Relaxed structures: Na3Bi

Films of Na3Bi with (0001) faces were cut to different thicknesses. Each has the bulk's composition, and bare surfaces. The in-plane lattice was held at the bulk's, and all atoms relaxed.

The (0001) surface of Na3Bi (P63/mmc), 5.6 Å film, relaxed in r2SCAN:
8
Lattice="6.9667 0 0 -3.4834 6.0334 0 0 0 15.7997" pbc="T T F"
Na 0 2.102 6.51
Na -1.663 4.983 6.51
Na 1.663 4.983 6.51
Bi 3.483 2.011 6.626
Bi 0 4.022 9.173
Na 1.82 1.051 9.29
Na 5.147 1.051 9.29
Na 3.483 3.932 9.29

The (0001) surface of Na3Bi (P63/mmc), 5.6 Å film, relaxed in PBEsol:
8
Lattice="6.9207 0 0 -3.4604 5.9935 0 0 0 15.7997" pbc="T T F"
Na 0 2.075 6.497
Na -1.663 4.956 6.497
Na 1.663 4.956 6.497
Bi 3.46 1.998 6.654
Bi 0 3.996 9.146
Na 1.797 1.038 9.302
Na 5.123 1.038 9.302
Na 3.46 3.918 9.302

The (0001) surface of Na3Bi (P63/mmc), 8.4 Å film, relaxed in r2SCAN:
12
Lattice="6.9667 0 0 -3.4834 6.0334 0 0 0 18.5993" pbc="T T F"
Bi 3.483 2.011 6.494
Na 0 2.092 6.513
Na -1.672 4.987 6.513
Na 1.672 4.987 6.513
Na 1.939 1.119 9.3
Na 5.028 1.119 9.3
Na 3.483 3.795 9.3
Bi 0 4.022 9.3
Bi 3.483 2.011 12.106
Na 0 2.092 12.087
Na -1.672 4.987 12.087
Na 1.672 4.987 12.087

The (0001) surface of Na3Bi (P63/mmc), 8.4 Å film, relaxed in PBEsol:
12
Lattice="6.9207 0 0 -3.4604 5.9935 0 0 0 18.5993" pbc="T T F"
Bi 3.46 1.998 6.511
Na 0 2.067 6.492
Na -1.67 4.96 6.492
Na 1.67 4.96 6.492
Na 1.907 1.101 9.3
Na 5.013 1.101 9.3
Na 3.46 3.791 9.3
Bi 0 3.996 9.3
Bi 3.46 1.998 12.088
Na 0 2.067 12.107
Na -1.67 4.96 12.107
Na 1.67 4.96 12.107

The (0001) surface of Na3Bi (P63/mmc), 11.2 Å film, relaxed in r2SCAN:
16
Lattice="6.9667 0 0 -3.4834 6.0334 0 0 0 21.399" pbc="T T F"
Bi 3.483 2.011 6.539
Na 0 2.094 6.513
Na -1.67 4.986 6.513
Na 1.67 4.986 6.513
Bi 0 4.022 9.207
Na 1.922 1.11 9.32
Na 5.045 1.11 9.32
Na 3.483 3.814 9.32
Na 0 2.219 12.079
Na -1.562 4.924 12.079
Na 1.562 4.924 12.079
Bi 3.483 2.011 12.192
Na 1.814 1.047 14.886
Na 5.153 1.047 14.886
Na 3.483 3.939 14.886
Bi 0 4.022 14.86

The (0001) surface of Na3Bi (P63/mmc), 11.2 Å film, relaxed in PBEsol:
16
Lattice="6.9207 0 0 -3.4604 5.9935 0 0 0 21.399" pbc="T T F"
Na 0 2.068 6.495
Na -1.669 4.959 6.495
Na 1.669 4.959 6.495
Bi 3.46 1.998 6.563
Bi 0 3.996 9.195
Na 1.89 1.091 9.32
Na 5.03 1.091 9.32
Na 3.46 3.811 9.32
Na 0 2.183 12.079
Na -1.57 4.902 12.079
Na 1.57 4.902 12.079
Bi 3.46 1.998 12.204
Bi 0 3.996 14.836
Na 1.791 1.034 14.904
Na 5.13 1.034 14.904
Na 3.46 3.925 14.904

The (0001) surface of Na3Bi (P63/mmc), 14.0 Å film, relaxed in r2SCAN:
20
Lattice="6.9667 0 0 -3.4834 6.0334 0 0 0 24.1987" pbc="T T F"
Bi 3.483 2.011 6.522
Na 0 2.095 6.507
Na -1.669 4.986 6.507
Na 1.669 4.986 6.507
Bi 0 4.022 9.233
Na 1.926 1.112 9.302
Na 5.04 1.112 9.302
Na 3.483 3.809 9.302
Bi 3.483 2.011 12.099
Na 0 2.203 12.099
Na -1.576 4.932 12.099
Na 1.576 4.932 12.099
Na 1.926 1.112 14.897
Na 5.04 1.112 14.897
Na 3.483 3.809 14.897
Bi 0 4.022 14.966
Bi 3.483 2.011 17.676
Na 0 2.095 17.692
Na -1.669 4.986 17.692
Na 1.669 4.986 17.692

The (0001) surface of Na3Bi (P63/mmc), 14.0 Å film, relaxed in PBEsol:
20
Lattice="6.9207 0 0 -3.4604 5.9935 0 0 0 24.1987" pbc="T T F"
Bi 3.46 1.998 6.545
Na 0 2.068 6.488
Na -1.669 4.959 6.488
Na 1.669 4.959 6.488
Bi 0 3.996 9.221
Na 1.894 1.093 9.301
Na 5.027 1.093 9.301
Na 3.46 3.807 9.301
Bi 3.46 1.998 12.099
Na 0 2.167 12.099
Na -1.584 4.91 12.099
Na 1.584 4.91 12.099
Na 1.894 1.093 14.898
Na 5.027 1.093 14.898
Na 3.46 3.807 14.898
Bi 0 3.996 14.977
Bi 3.46 1.998 17.654
Na 0 2.068 17.711
Na -1.669 4.959 17.711
Na 1.669 4.959 17.711
